Relaxed structures: VNbCN

In VNbCN, every V atom was replaced by Zr or Hf. Each began in the structure of VNbCN, and the atoms and the lattice relaxed within its symmetry.

VNbCN (P3m1), relaxed in PBEsol (our DFT code):
{"group": "P3m1", "cell": {"a": 2.921, "c": 5.221}, "sites": [["C", "1a", 0, 0, 0.5158], ["N", "1a", 0, 0, 0.9859], ["Nb", "1b", "1/3", "2/3", 0.2542], ["V", "1c", "2/3", "1/3", 0.7441]]}

ZrNbCN (P3m1), relaxed in PBEsol (our DFT code):
{"group": "P3m1", "cell": {"a": 3.12, "c": 5.412}, "sites": [["C", "1a", 0, 0, 0.4893], ["N", "1a", 0, 0, 0.0095], ["Nb", "1b", "1/3", "2/3", 0.2555], ["Zr", "1c", "2/3", "1/3", 0.7457]]}

ZrNbCN (P3m1), held on the lattice of VNbCN, relaxed in PBEsol (our DFT code):
{"group": "P3m1", "cell": {"a": 2.921, "c": 5.221}, "sites": [["C", "1a", 0, 0, 0.4905], ["N", "1a", 0, 0, 0.0089], ["Nb", "1b", "1/3", "2/3", 0.2534], ["Zr", "1c", "2/3", "1/3", 0.7473]]}

ZrNbCN (P3m1), held on the lattice of VNbCN, relaxed in PBE (Quantum ESPRESSO):
{"group": "P3m1", "cell": {"a": 2.949, "c": 5.272}, "sites": [["C", "1a", 0, 0, 0.4905], ["N", "1a", 0, 0, 0.0087], ["Nb", "1b", "1/3", "2/3", 0.2542], ["Zr", "1c", "2/3", "1/3", 0.7466]]}

ZrNbCN (P3m1), held on the lattice of VNbCN, relaxed in r2SCAN (our DFT code):
{"group": "P3m1", "cell": {"a": 2.937, "c": 5.269}, "sites": [["C", "1a", 0, 0, 0.491], ["N", "1a", 0, 0, 0.0081], ["Nb", "1b", "1/3", "2/3", 0.2548], ["Zr", "1c", "2/3", "1/3", 0.7461]]}
